Relaxed structures: InGaPSb

In InGaPSb, one In atom in 9 was replaced by Ge, Cd or Hg. All runs used one cell of 36 atoms, in which the atoms and the lattice relaxed.

Ge substituting for In in InGaPSb (P3m1), 1 in 9, relaxed in PBEsol (VASP):
{"group": "R3m", "cell": {"a": 12.624, "c": 20.987}, "sites": [["Ga", "9b", 0.1096, 0.5548, 0.9887], ["Ga", "9b", 0.1099, 0.2199, 0.994], ["Ga", "9b", 0.1108, 0.2216, 0.6593], ["Ge", "3a", 0, 0, 0.1727], ["In", "3a", 0, 0, 0.5102], ["In", "3a", 0, 0, 0.8439], ["In", "18c", 0.0034, 0.335, 0.5099], ["P", "3a", 0, 0, 0.2873], ["P", "3a", 0, 0, 0.6303], ["P", "3a", 0, 0, 0.9646], ["P", "18c", 0.002, 0.334, 0.6308], ["Sb", "9b", 0.1085, 0.217, 0.1225], ["Sb", "9b", 0.1097, 0.2194, 0.4492], ["Sb", "9b", 0.1105, 0.2211, 0.785]]}

Hg substituting for In in InGaPSb (P3m1), 1 in 9, relaxed in PBEsol (VASP):
{"group": "R3m", "cell": {"a": 12.488, "c": 21.369}, "sites": [["Ga", "9b", 0.1103, 0.5552, 0.6588], ["Ga", "9b", 0.1107, 0.5553, 0.3256], ["Ga", "9b", 0.111, 0.222, 0.3278], ["Hg", "3a", 0, 0, 0.1872], ["In", "3a", 0, 0, 0.5097], ["In", "3a", 0, 0, 0.8424], ["In", "18c", 0.002, 0.3299, 0.1762], ["P", "3a", 0, 0, 0.3009], ["P", "3a", 0, 0, 0.6288], ["P", "3a", 0, 0, 0.961], ["P", "18c", 0.0004, 0.3325, 0.2953], ["Sb", "9b", 0.1055, 0.211, 0.116], ["Sb", "9b", 0.1092, 0.5546, 0.1184], ["Sb", "9b", 0.1099, 0.5549, 0.4501]]}
